Relaxed structures: FeWO4

In FeWO4, the spins of the Fe atoms were started parallel, alternating in sign from one plane of Fe to the next, or absent. The atoms, the lattice and the sizes of the moments relaxed in each state.

FeWO4 (P2/c), spins alternating (001) planes, relaxed in PBE (VASP):
{"group": "P2/c", "cell": {"a": 4.698, "b": 5.77, "c": 4.973, "beta": 90.59}, "sites": [["Fe", "2e", 0, 0.3363, 0.25], ["O", "4g", 0.2436, 0.3749, 0.9032], ["O", "4g", 0.2814, 0.1084, 0.4269], ["W", "2f", 0.5, 0.1778, 0.75]]}
